Computed properties of Co4HfZrV4 (Cmmm)

This crystal was modelled from Co2HfSi2 (I4/mmm) by replacing 50% of the Hf by Zr in an ordered pattern, then replacing Si by V.

We optimised the atoms and lattice with plane-wave PBEsol, keeping the symmetry. We then ran r2SCAN on the result.

Computing times, on virtual CPUs of a shared Intel Xeon (Granite Rapids) server
Method | k-points | One run
PBEsol | 7×6×7 | 77 s on 2 CPUs
r2SCAN | 7×6×7 | 5.1 min on 1 CPU
One run is the wall time to compute the 10-atom cell from scratch, at fixed geometry with those k-points, plus any analysis of its bands, orbitals and charges, which differs between methods.

The density of states is a broadened average over interpolated bands, and can be 20% or more from the value at the Fermi level itself. The properties listed below are for a state with no moment on Co.

Formation energy (eV/atom): PBEsol gives 0.056
Volume per atom (Å³): PBEsol gives 14.19
Density of states at E_F (states/eV per atom): PBEsol gives 0.81, r2SCAN gives 0.62

It has no band gap in PBEsol, and the states at the Fermi level are mainly V d and Co d. The machine-learned potential SevenNet-0 has no result, as it relaxes the crystal to another structure.

In PBEsol it is unstable against its elements.

data_Co4HfZrV4
_symmetry_space_group_name_H-M 'Cmmm'
_symmetry_Int_Tables_number 65
_cell_length_a 5.378
_cell_length_b 9.81
_cell_length_c 5.378
_cell_angle_alpha 90
_cell_angle_beta 90
_cell_angle_gamma 90
loop_
_atom_site_label
_atom_site_fract_x
_atom_site_fract_y
_atom_site_fract_z
V1 0 0.3739 0
V2 0 0.1257 0.5
Co1 0.25 0.25 0.2507
Zr1 0 0 0
Hf1 0 0.5 0.5